Relaxed structures: La6In2C

In La6In2C, one In atom in 8 was replaced by Zn or Cd. All runs used one cell of 36 atoms, in which the atoms and the lattice relaxed.

La6In2C (Fm-3m), relaxed in r2SCAN+rVV10:
{"group": "Fm-3m", "cell": {"a": 10.257}, "sites": [["C", "4a", 0, 0, 0], ["In", "8c", 0.25, 0.25, 0.25], ["La", "24e", 0, 0, 0.246]]}

La6In2C (Fm-3m), relaxed in HISS:
{"group": "Fm-3m", "cell": {"a": 10.444}, "sites": [["C", "4a", 0, 0, 0], ["In", "8c", 0.25, 0.25, 0.25], ["La", "24e", 0, 0, 0.243]]}

La6In2C (Fm-3m), relaxed in HSE06:
{"group": "Fm-3m", "cell": {"a": 10.394}, "sites": [["C", "4a", 0, 0, 0], ["In", "8c", 0.25, 0.25, 0.25], ["La", "24e", 0, 0, 0.2431]]}

Zn substituting for In in La6In2C (Fm-3m), 1 in 8, relaxed in r2SCAN:
{"group": "P-43m", "cell": {"a": 10.313}, "sites": [["C", "4e", 0.2497, 0.2497, 0.7503], ["In", "1a", 0, 0, 0], ["In", "3c", 0, 0.5, 0.5], ["In", "3d", 0, 0, 0.5], ["La", "12i", 0.0047, 0.2505, 0.7495], ["La", "12i", 0.2528, 0.2528, 0.5052], ["Zn", "1b", 0.5, 0.5, 0.5]]}

Zn substituting for In in La6In2C (Fm-3m), 1 in 8, relaxed in PBEsol:
{"group": "P-43m", "cell": {"a": 10.075}, "sites": [["C", "4e", 0.25, 0.25, 0.75], ["In", "1a", 0, 0, 0], ["In", "3c", 0, 0.5, 0.5], ["In", "3d", 0, 0, 0.5], ["La", "12i", 0.0029, 0.2504, 0.7496], ["La", "12i", 0.2523, 0.2523, 0.5031], ["Zn", "1b", 0.5, 0.5, 0.5]]}

Zn substituting for In in La6In2C (Fm-3m), 1 in 8, relaxed in r2SCAN+rVV10:
{"group": "P-43m", "cell": {"a": 10.229}, "sites": [["C", "4e", 0.2498, 0.2498, 0.7502], ["In", "1a", 0, 0, 0], ["In", "3c", 0, 0.5, 0.5], ["In", "3d", 0, 0, 0.5], ["La", "12i", 0.0037, 0.2503, 0.7497], ["La", "12i", 0.2533, 0.2533, 0.5038], ["Zn", "1b", 0.5, 0.5, 0.5]]}

Zn substituting for In in La6In2C (Fm-3m), 1 in 8, relaxed in HSE06:
{"group": "P-43m", "cell": {"a": 10.377}, "sites": [["C", "4e", 0.2489, 0.2489, 0.7511], ["In", "1a", 0, 0, 0], ["In", "3c", 0, 0.5, 0.5], ["In", "3d", 0, 0, 0.5], ["La", "12i", 0.0061, 0.2505, 0.7495], ["La", "12i", 0.2522, 0.2522, 0.5077], ["Zn", "1b", 0.5, 0.5, 0.5]]}

Cd substituting for In in La6In2C (Fm-3m), 1 in 8, relaxed in r2SCAN:
{"group": "P-43m", "cell": {"a": 10.337}, "sites": [["C", "4e", 0.2495, 0.2495, 0.7505], ["Cd", "1b", 0.5, 0.5, 0.5], ["In", "1a", 0, 0, 0], ["In", "3c", 0, 0.5, 0.5], ["In", "3d", 0, 0, 0.5], ["La", "12i", 0.0046, 0.2509, 0.7491], ["La", "12i", 0.2487, 0.2487, 0.5059]]}

Cd substituting for In in La6In2C (Fm-3m), 1 in 8, relaxed in PBEsol:
{"group": "P-43m", "cell": {"a": 10.1}, "sites": [["C", "4e", 0.2496, 0.2496, 0.7504], ["Cd", "1b", 0.5, 0.5, 0.5], ["In", "1a", 0, 0, 0], ["In", "3c", 0, 0.5, 0.5], ["In", "3d", 0, 0, 0.5], ["La", "12i", 0.0027, 0.2505, 0.7495], ["La", "12i", 0.249, 0.249, 0.5039]]}

Cd substituting for In in La6In2C (Fm-3m), 1 in 8, relaxed in r2SCAN+rVV10:
{"group": "P-43m", "cell": {"a": 10.254}, "sites": [["C", "4e", 0.2496, 0.2496, 0.7504], ["Cd", "1b", 0.5, 0.5, 0.5], ["In", "1a", 0, 0, 0], ["In", "3c", 0, 0.5, 0.5], ["In", "3d", 0, 0, 0.5], ["La", "12i", 0.0035, 0.2512, 0.7488], ["La", "12i", 0.2485, 0.2485, 0.5047]]}

Cd substituting for In in La6In2C (Fm-3m), 1 in 8, relaxed in HISS (doubtful: the cells may differ in a second way, such as a distortion that only some of them made, so their differences needn't come from the stated change):
{"group": "P-43m", "cell": {"a": 10.445}, "sites": [["C", "4e", 0.2493, 0.2493, 0.7507], ["Cd", "1b", 0.5, 0.5, 0.5], ["In", "1a", 0, 0, 0], ["In", "3c", 0, 0.5, 0.5], ["In", "3d", 0, 0, 0.5], ["La", "12i", 0.0063, 0.2539, 0.7461], ["La", "12i", 0.2459, 0.2459, 0.5077]]}

Cd substituting for In in La6In2C (Fm-3m), 1 in 8, relaxed in HSE06 (doubtful: the cells may differ in a second way, such as a distortion that only some of them made, so their differences needn't come from the stated change):
{"group": "P-43m", "cell": {"a": 10.401}, "sites": [["C", "4e", 0.2493, 0.2493, 0.7507], ["Cd", "1b", 0.5, 0.5, 0.5], ["In", "1a", 0, 0, 0], ["In", "3c", 0, 0.5, 0.5], ["In", "3d", 0, 0, 0.5], ["La", "12i", 0.006, 0.2545, 0.7455], ["La", "12i", 0.2452, 0.2452, 0.5077]]}
